Relaxed structures: Y2MnCoO6

In Y2MnCoO6, every Mn atom was replaced by Al, Cr or Ni. Each began in the structure of Y2MnCoO6, and the atoms and the lattice relaxed within its symmetry.

Y2AlCoO6 (P-6m2), held on the lattice of Y2MnCoO6, spin-polarized, relaxed in PBEsol:
{"group": "P-6m2", "cell": {"a": 3.507, "c": 11.275}, "sites": [["Al", "1f", "2/3", "1/3", 0.5], ["Co", "1c", "1/3", "2/3", 0], ["O", "1a", 0, 0, 0], ["O", "1b", 0, 0, 0.5], ["O", "2h", "1/3", "2/3", 0.1629], ["O", "2i", "2/3", "1/3", 0.3401], ["Y", "2g", 0, 0, 0.25]]}
